Relaxed structures: MgAl2O4

In MgAl2O4, one Mg atom in 4 was replaced by Mn, Fe or Cd. All runs used one cell of 28 atoms, in which the atoms and the lattice relaxed.

MgAl2O4 (I41/amd), relaxed in HSE06 (VASP):
{"group": "I4_1/amd", "origin": 2, "cell": {"a": 5.713, "c": 8.077}, "sites": [["Al", "8d", 0, 0, 0.5], ["Mg", "4a", 0, 0.25, 0.875], ["O", "16h", 0, 0.0273, 0.2636]]}

Mn substituting for Mg in MgAl2O4 (I41/amd), 1 in 4, spin-polarized, relaxed in HSE06 (VASP):
{"group": "P-4m2", "cell": {"a": 5.734, "c": 8.11}, "sites": [["Al", "4j", 0, 0.2509, 0.3768], ["Al", "4k", 0.2513, 0.5, 0.1266], ["Mg", "1c", 0.5, 0.5, 0.5], ["Mg", "2g", 0, 0.5, 0.7503], ["Mn", "1a", 0, 0, 0], ["O", "4j", 0, 0.2223, 0.6115], ["O", "4j", 0, 0.283, 0.1431], ["O", "4k", 0.2233, 0.5, 0.3631], ["O", "4k", 0.2774, 0.5, 0.889]]}

Mn substituting for Mg in MgAl2O4 (I41/amd), 1 in 4, spin-polarized, relaxed in PBEsol (VASP):
{"group": "P-4m2", "cell": {"a": 5.746, "c": 8.128}, "sites": [["Al", "4j", 0, 0.2505, 0.3764], ["Al", "4k", 0.2515, 0.5, 0.1259], ["Mg", "1c", 0.5, 0.5, 0.5], ["Mg", "2g", 0, 0.5, 0.7512], ["Mn", "1a", 0, 0, 0], ["O", "4j", 0, 0.2228, 0.6116], ["O", "4j", 0, 0.2814, 0.1416], ["O", "4k", 0.2233, 0.5, 0.3624], ["O", "4k", 0.2774, 0.5, 0.8889]]}

Mn substituting for Mg in MgAl2O4 (I41/amd), 1 in 4, spin-polarized, relaxed in r2SCAN (VASP):
{"group": "P-4m2", "cell": {"a": 5.733, "c": 8.108}, "sites": [["Al", "4j", 0, 0.2508, 0.3767], ["Al", "4k", 0.2514, 0.5, 0.1265], ["Mg", "1c", 0.5, 0.5, 0.5], ["Mg", "2g", 0, 0.5, 0.7506], ["Mn", "1a", 0, 0, 0], ["O", "4j", 0, 0.2225, 0.6116], ["O", "4j", 0, 0.2827, 0.1428], ["O", "4k", 0.2234, 0.5, 0.363], ["O", "4k", 0.2773, 0.5, 0.889]]}

Fe substituting for Mg in MgAl2O4 (I41/amd), 1 in 4, spin-polarized, relaxed in HSE06 (VASP):
{"group": "P-4m2", "cell": {"a": 5.739, "c": 8.057}, "sites": [["Al", "4j", 0, 0.25, 0.3756], ["Al", "4k", 0.251, 0.5, 0.1255], ["Fe", "1a", 0, 0, 0], ["Mg", "1c", 0.5, 0.5, 0.5], ["Mg", "2g", 0, 0.5, 0.7504], ["O", "4j", 0, 0.222, 0.612], ["O", "4j", 0, 0.2821, 0.1397], ["O", "4k", 0.2224, 0.5, 0.3625], ["O", "4k", 0.2781, 0.5, 0.8882]]}

Fe substituting for Mg in MgAl2O4 (I41/amd), 1 in 4, spin-polarized, relaxed in PBEsol (VASP):
{"group": "P-4m2", "cell": {"a": 5.737, "c": 8.112}, "sites": [["Al", "4j", 0, 0.2499, 0.3757], ["Al", "4k", 0.2513, 0.5, 0.125], ["Fe", "1a", 0, 0, 0], ["Mg", "1c", 0.5, 0.5, 0.5], ["Mg", "2g", 0, 0.5, 0.7513], ["O", "4j", 0, 0.2231, 0.6115], ["O", "4j", 0, 0.2792, 0.1397], ["O", "4k", 0.223, 0.5, 0.3616], ["O", "4k", 0.2775, 0.5, 0.8887]]}

Fe substituting for Mg in MgAl2O4 (I41/amd), 1 in 4, spin-polarized, relaxed in r2SCAN (VASP):
{"group": "P-4m2", "cell": {"a": 5.739, "c": 8.046}, "sites": [["Al", "4j", 0, 0.2498, 0.3754], ["Al", "4k", 0.2512, 0.5, 0.1253], ["Fe", "1a", 0, 0, 0], ["Mg", "1c", 0.5, 0.5, 0.5], ["Mg", "2g", 0, 0.5, 0.7508], ["O", "4j", 0, 0.2221, 0.6122], ["O", "4j", 0, 0.2819, 0.1389], ["O", "4k", 0.2223, 0.5, 0.3624], ["O", "4k", 0.2782, 0.5, 0.888]]}

Cd substituting for Mg in MgAl2O4 (I41/amd), 1 in 4, relaxed in HSE06 (VASP):
{"group": "P-4m2", "cell": {"a": 5.766, "c": 8.169}, "sites": [["Al", "4j", 0, 0.2523, 0.3792], ["Al", "4k", 0.2524, 0.5, 0.1293], ["Cd", "1a", 0, 0, 0], ["Mg", "1c", 0.5, 0.5, 0.5], ["Mg", "2g", 0, 0.5, 0.7494], ["O", "4j", 0, 0.2216, 0.6116], ["O", "4j", 0, 0.2909, 0.1501], ["O", "4k", 0.2242, 0.5, 0.3659], ["O", "4k", 0.2771, 0.5, 0.8895]]}

Cd substituting for Mg in MgAl2O4 (I41/amd), 1 in 4, relaxed in PBEsol (VASP):
{"group": "P-4m2", "cell": {"a": 5.782, "c": 8.191}, "sites": [["Al", "4j", 0, 0.2521, 0.3791], ["Al", "4k", 0.2527, 0.5, 0.1289], ["Cd", "1a", 0, 0, 0], ["Mg", "1c", 0.5, 0.5, 0.5], ["Mg", "2g", 0, 0.5, 0.7498], ["O", "4j", 0, 0.2218, 0.6118], ["O", "4j", 0, 0.2906, 0.1495], ["O", "4k", 0.2243, 0.5, 0.3657], ["O", "4k", 0.2769, 0.5, 0.8895]]}

Cd substituting for Mg in MgAl2O4 (I41/amd), 1 in 4, relaxed in r2SCAN (VASP):
{"group": "P-4m2", "cell": {"a": 5.766, "c": 8.17}, "sites": [["Al", "4j", 0, 0.2523, 0.3792], ["Al", "4k", 0.2525, 0.5, 0.1292], ["Cd", "1a", 0, 0, 0], ["Mg", "1c", 0.5, 0.5, 0.5], ["Mg", "2g", 0, 0.5, 0.7495], ["O", "4j", 0, 0.2216, 0.6117], ["O", "4j", 0, 0.2912, 0.1503], ["O", "4k", 0.2244, 0.5, 0.366], ["O", "4k", 0.2769, 0.5, 0.8896]]}
